LaYCuGe (Amm2)

This crystal was built from LaYRhGe (Amm2) by replacing Rh by Cu.

Method
We optimised the atoms and lattice with plane-wave PBEsol, keeping the symmetry. For comparison we relaxed it with the hybrid HSE06.

Computing times, on virtual CPUs of a shared AMD EPYC server
Method | k-points | One run
PBEsol | 8×9×9 | 40 s on 1 CPU
r2SCAN | 8×9×9 | 59 s on 1 CPU
HSE06 | 7×7×7 | 62 s on 4 CPUs
One run is the wall time to compute the 4-atom cell from scratch, at fixed geometry with those k-points, plus any analysis of its bands, orbitals and charges, which differs between methods.

The plasma energy is the unscreened one, from the bands' slopes on the Fermi surface, which was sampled on a fine grid of its own, and not on the k-mesh. It is not the plasmon's energy, which is shifted by transitions between bands. Among metals that have been measured, Drude fits to optical data mostly come within 10% of such values for simple and noble metals. They are up to about 40% lower for transition metals and their compounds, and lower still for strongly correlated ones. The mean over directions is a root mean square. The resistivity is only the part that phonons cause in a perfect, ordered crystal, by the Boltzmann equation with harmonic phonons and no thermal expansion. In tests, half of 74 compounds measured 1.1 to 2 times r2SCAN's value, or 1.2 to 2.1 times PBEsol's, in part from their defects. A quarter measured more, carbides often several times as much, and a few about a third less than was computed. With a mean free path under about 3 nm a real metal's resistivity begins to saturate. That is left out, and may be why PBEsol puts titanium's and vanadium's about 25% high. Vanadium's is 60% high in r2SCAN, which makes its coupling too strong. The mean over directions is the inverse of the mean conductivity, and is near a polycrystal's value. HSE06 tends to make a metal's bands too wide and its moments too large, so a GGA is often nearer to measurement.

Properties
Formation energy (eV/atom): PBEsol gives −0.542, HSE06 gives −0.609
Volume per atom (Å³): PBEsol gives 23.52, HSE06 gives 24.94
Resistivity from phonons at 300 K (mean over directions), in μΩ cm: PBEsol gives 99.6
Drude plasma energy (mean over directions), in eV: PBEsol gives 2.94

It has no band gap in PBEsol. It has none in HSE06 either.

Stability
At 0 K, PBEsol finds no imaginary vibration in a supercell of 108 atoms.

Structure
data_LaYCuGe
_symmetry_space_group_name_H-M 'Amm2'
_symmetry_Int_Tables_number 38
_cell_length_a 4.199
_cell_length_b 4.164
_cell_length_c 10.764
_cell_angle_alpha 90
_cell_angle_beta 90
_cell_angle_gamma 90
loop_
_atom_site_label
_atom_site_fract_x
_atom_site_fract_y
_atom_site_fract_z
Ge1 0.5 0 0.5883
Y1 0.5 0 0.2878
Cu1 0 0 0.7226
La1 0 0 0.0095